Relaxed structures: BPSe4

Films of BPSe4 with (100) faces were cut to different thicknesses. Each has the bulk's composition, and bare surfaces. The in-plane lattice was held at the bulk's, and all atoms relaxed.

BPSe4 (I-4), relaxed in TM (VASP):
{"group": "I-4", "cell": {"a": 5.649, "c": 8.354}, "sites": [["B", "2a", 0, 0, 0], ["P", "2c", 0, 0.5, 0.25], ["Se", "8g", 0.2184, 0.2326, 0.1177]]}

BPSe4 (I-4), relaxed in HSE06 (VASP):
{"group": "I-4", "cell": {"a": 5.702, "c": 8.527}, "sites": [["B", "2a", 0, 0, 0], ["P", "2c", 0, 0.5, 0.25], ["Se", "8g", 0.2094, 0.2346, 0.118]]}

The (100) surface of BPSe4 (I-4), 5.6 Å film, relaxed in r2SCAN (VASP):
12
Lattice="5.7061 0 0 0 8.5359 0 0 0 18.4067" pbc="T T F"
Se 1.716 5.032 6.825
P 0.009 6.374 7.452
Se 4.199 3.071 7.618
B 2.805 4.332 8.399
Se 1.255 7.854 8.597
Se 4.05 1.077 9.087
Se 4.509 5.345 9.32
Se 1.598 3.587 9.809
B 0.048 0.064 10.007
Se 4.36 7.339 10.789
P 2.844 2.106 10.954
Se 1.137 0.764 11.582

The (100) surface of BPSe4 (I-4), 5.6 Å film, relaxed in PBEsol (GPAW):
12
Lattice="5.6046 0 0 0 8.4816 0 0 0 18.4067" pbc="T T F"
Se 1.663 4.991 6.804
P 5.58 6.359 7.457
Se 4.183 3.102 7.644
B 2.723 4.311 8.393
Se 1.297 7.754 8.64
Se 4.002 1.047 9.09
Se 4.405 5.288 9.317
Se 1.505 3.513 9.766
B 0.079 0.07 10.014
Se 4.224 7.343 10.763
P 2.827 2.119 10.949
Se 1.139 0.751 11.603

The (100) surface of BPSe4 (I-4), 5.6 Å film, relaxed in TM (VASP):
12
Lattice="5.6487 0 0 0 8.3533 0 0 0 18.4067" pbc="T T F"
Se 1.649 4.936 6.788
P 5.607 6.283 7.478
Se 4.17 3.035 7.589
B 2.731 4.252 8.362
Se 1.308 7.611 8.685
Se 4.057 1.031 9.094
Se 4.416 5.208 9.313
Se 1.516 3.435 9.721
B 0.094 0.075 10.045
Se 4.303 7.211 10.818
P 2.866 2.107 10.929
Se 1.175 0.759 11.618

The (100) surface of BPSe4 (I-4), 5.6 Å film, relaxed in HSE06 (VASP):
12
Lattice="5.7031 0 0 0 8.525 0 0 0 18.4067" pbc="T T F"
Se 1.771 5.026 6.884
P 0.021 6.32 7.463
Se 4.202 3.032 7.635
B 2.876 4.349 8.458
Se 1.194 7.889 8.546
Se 3.985 1.089 9.054
Se 4.57 5.351 9.353
B 5.678 0.087 9.949
Se 1.657 3.627 9.861
Se 4.353 7.294 10.771
P 2.83 2.058 10.943
Se 1.081 0.764 11.523

The (100) surface of BPSe4 (I-4), 8.4 Å film, relaxed in r2SCAN (VASP):
18
Lattice="5.7061 0 0 0 8.5359 0 0 0 21.2091" pbc="T T F"
Se 3.776 3.595 6.292
Se 1.795 4.988 6.466
P 5.539 6.222 7.844
B 2.977 4.275 7.985
Se 1.657 3.177 9.091
Se 1.068 7.592 9.067
Se 3.998 5.536 9.207
Se 4.358 0.948 9.389
P 2.853 2.067 10.605
B 0 8.492 10.605
Se 1.348 0.948 11.82
Se 1.709 5.536 12.002
Se 4.049 3.177 12.118
Se 4.638 7.592 12.142
B 2.729 4.275 13.224
P 0.167 6.222 13.365
Se 3.911 4.988 14.743
Se 1.93 3.595 14.917

The (100) surface of BPSe4 (I-4), 8.4 Å film, relaxed in PBEsol (GPAW):
18
Lattice="5.6046 0 0 0 8.4816 0 0 0 21.2091" pbc="T T F"
Se 3.795 3.773 6.34
Se 1.62 4.93 6.552
P 5.409 6.109 7.888
B 2.881 4.274 8.046
Se 1.583 3.103 9.079
Se 1.078 7.512 9.075
Se 3.817 5.554 9.296
Se 4.294 0.891 9.363
P 2.802 2.012 10.605
B 0 8.394 10.605
Se 1.311 0.891 11.846
Se 1.788 5.554 11.913
Se 4.022 3.103 12.13
Se 4.527 7.512 12.134
B 2.723 4.274 13.164
P 0.196 6.109 13.321
Se 3.985 4.93 14.657
Se 1.809 3.773 14.869

The (100) surface of BPSe4 (I-4), 8.4 Å film, relaxed in TM (VASP):
18
Lattice="5.6487 0 0 0 8.3533 0 0 0 21.2091" pbc="T T F"
Se 3.787 3.471 6.379
Se 1.855 4.926 6.504
P 5.488 6.109 7.838
B 2.971 4.183 8.055
Se 1.597 3.127 9.114
Se 1.112 7.436 9.089
Se 4.022 5.394 9.285
Se 4.327 0.92 9.36
P 2.824 2.014 10.605
B 0 8.299 10.605
Se 1.322 0.92 11.849
Se 1.627 5.394 11.924
Se 4.052 3.127 12.095
Se 4.537 7.436 12.12
B 2.678 4.183 13.154
P 0.161 6.109 13.371
Se 3.794 4.926 14.705
Se 1.861 3.471 14.83

The (100) surface of BPSe4 (I-4), 11.2 Å film, relaxed in r2SCAN (VASP):
24
Lattice="5.7061 0 0 0 8.5359 0 0 0 24.0114" pbc="T T F"
Se 3.719 4.125 6.323
Se 0.181 5.14 6.437
P 4.989 6.674 7.887
B 3.307 4.097 8.224
Se 1.743 3.038 8.861
Se 1.112 7.45 9.039
Se 4.411 0.948 9.387
Se 4.265 5.174 9.483
B 0.093 8.442 10.516
P 2.836 2.022 10.582
Se 1.343 0.91 11.779
Se 4.58 7.462 11.908
Se 3.979 3.194 12.103
Se 1.51 5.178 12.233
P 0.017 6.29 13.43
B 2.761 4.174 13.496
Se 4.295 0.906 14.528
Se 4.148 5.216 14.625
Se 1.741 3.182 14.972
Se 1.11 7.306 15.151
B 5.252 8.365 15.787
P 3.57 2.407 16.124
Se 2.672 0.872 17.574
Se 4.84 8.393 17.688

The (100) surface of BPSe4 (I-4), 11.2 Å film, relaxed in PBEsol (GPAW):
24
Lattice="5.6046 0 0 0 8.4816 0 0 0 24.0114" pbc="T T F"
Se 3.614 4.19 6.4
Se 0.252 5.06 6.533
P 4.936 6.608 7.969
B 3.233 4.091 8.309
Se 1.64 3.06 8.89
Se 1.161 7.414 9.109
Se 4.334 0.906 9.379
Se 4.253 5.097 9.591
P 2.765 2.006 10.591
B 0.09 8.382 10.555
Se 1.29 0.911 11.843
Se 4.449 7.405 11.904
Se 3.958 3.164 12.108
Se 1.513 5.152 12.168
P 0.037 6.247 13.421
B 2.712 4.141 13.456
Se 4.154 0.856 14.421
Se 4.073 5.147 14.632
Se 1.641 3.173 14.902
Se 1.163 7.301 15.122
B 5.174 8.332 15.702
P 3.471 2.367 16.043
Se 2.55 0.82 17.479
Se 4.793 8.43 17.611

The (100) surface of BPSe4 (I-4), 11.2 Å film, relaxed in TM (VASP):
24
Lattice="5.6487 0 0 0 8.3533 0 0 0 24.0114" pbc="T T F"
Se 3.615 4.102 6.352
Se 0.199 4.98 6.47
P 4.956 6.524 7.909
B 3.252 4.014 8.264
Se 1.669 2.998 8.902
Se 1.148 7.285 9.062
Se 4.373 0.936 9.375
Se 4.286 5.024 9.522
B 0.094 8.259 10.521
P 2.801 1.987 10.603
Se 1.312 0.887 11.823
Se 4.492 7.3 11.881
Se 3.981 3.124 12.13
Se 1.513 5.063 12.189
P 0.023 6.164 13.409
B 2.73 4.082 13.49
Se 4.187 0.847 14.49
Se 4.1 5.113 14.636
Se 1.677 3.109 14.95
Se 1.155 7.175 15.11
B 5.221 8.191 15.748
P 3.517 2.347 16.102
Se 2.625 0.803 17.541
Se 4.858 8.278 17.659

The (100) surface of BPSe4 (I-4), 11.2 Å film, relaxed in HSE06 (VASP):
24
Lattice="5.7031 0 0 0 8.525 0 0 0 24.0114" pbc="T T F"
Se 3.683 4.173 6.322
Se 0.127 5.179 6.425
P 4.946 6.671 7.905
B 3.313 4.086 8.226
Se 1.77 3.007 8.859
Se 1.078 7.438 9.031
Se 4.404 0.935 9.402
Se 4.288 5.143 9.479
B 0.087 8.423 10.52
P 2.836 2.011 10.583
Se 1.34 0.903 11.768
Se 4.587 7.445 11.912
Se 3.967 3.183 12.1
Se 1.511 5.165 12.244
P 0.016 6.273 13.429
B 2.764 4.161 13.492
Se 4.267 0.88 14.532
Se 4.151 5.198 14.61
Se 1.773 3.176 14.98
Se 1.082 7.27 15.152
B 5.241 8.349 15.786
P 3.609 2.408 16.106
Se 2.724 0.916 17.587
Se 4.872 8.435 17.69
